Crystal record: Zr5Ta3C4 (Cm)

This crystal was modelled from Ta2C (P-3m1) by replacing 62.5% of the Ta by Zr in an ordered pattern.

How was it computed?
We optimised the atoms and lattice with plane-wave r2SCAN in our DFT code, keeping the symmetry. For comparison we relaxed it with the hybrid HSE06 (our DFT code) and PBEsol (our DFT code).

Computing times, on virtual CPUs of a shared AMD EPYC server
Method | k-points | One run
r2SCAN (our DFT code) | 7×6×6 | 3.1 min on 1 CPU
PBEsol (our DFT code) | 7×6×6 | 2.1 min on 1 CPU
MS-PBEl (VASP) | 7×6×6 | not given
r2SCAN+SOC (our DFT code) | 7×6×6 | 4.3 min on 2 CPUs
HSE12s (our DFT code) | 7×6×6 | 2.5 min on 8 CPUs
HSE06 (our DFT code) | 7×6×6 | 2 min on 8 CPUs
One run is the wall time to compute the 12-atom cell from scratch, at fixed geometry with those k-points, plus any analysis of its bands, orbitals and charges, which differs between methods.

The cell's proportions changed by 39% as it relaxed. r2SCAN: This metal's shear constants change too much with the k-mesh or smearing to give. The formation energy's elemental references include diamond-cubic C. HSE06 tends to make a metal's bands too wide and its moments too large, so a GGA is often nearer to measurement. The density of states is a broadened average over interpolated bands, and can be 20% or more from the value at the Fermi level itself.

Where are the atoms?
The crystal is monoclinic (Cm). Its primitive cell in POSCAR format:
Zr5Ta3C4
1.0
-0.7061 -0.4077 5.3895
6.4385 -0.0499 -0.8761
-3.2625 5.6508 0
C Zr Ta
4 5 3
Direct
0.9927 0.9938 0.9919
0.9927 0.9938 0.5019
0.0041 0.5014 0.0007
0.9938 0.505 0.5025
0.2303 0.2428 0.3714
0.2614 0.7361 0.3693
0.2614 0.7361 0.8668
0.7417 0.2665 0.1303
0.7417 0.2665 0.6362
0.2101 0.2326 0.8663
0.7879 0.7642 0.1321
0.7821 0.7612 0.6306

What does the calculation predict?
Method | Formation energy (eV/atom) | Volume per atom (Å³) | Bulk modulus (GPa) | Density of states within 0.4 eV of E_F (states/eV per atom)
r2SCAN | −0.681 | 15.88 | 162 | 0.54
HSE06 | −0.693 | 15.75 | 166 | 0.44
PBEsol | −0.624 | 15.47 | 167 | 0.56

It has no band gap in r2SCAN, and the states at the Fermi level are mainly Zr d and Ta d. It has none in HSE12s or HSE06 either. The machine-learned potential MACE-MPA-0 has no result, as it relaxes the crystal to another structure.

What is known of its stability?
At 0 K, PBEsol finds no imaginary vibration at the zone centre.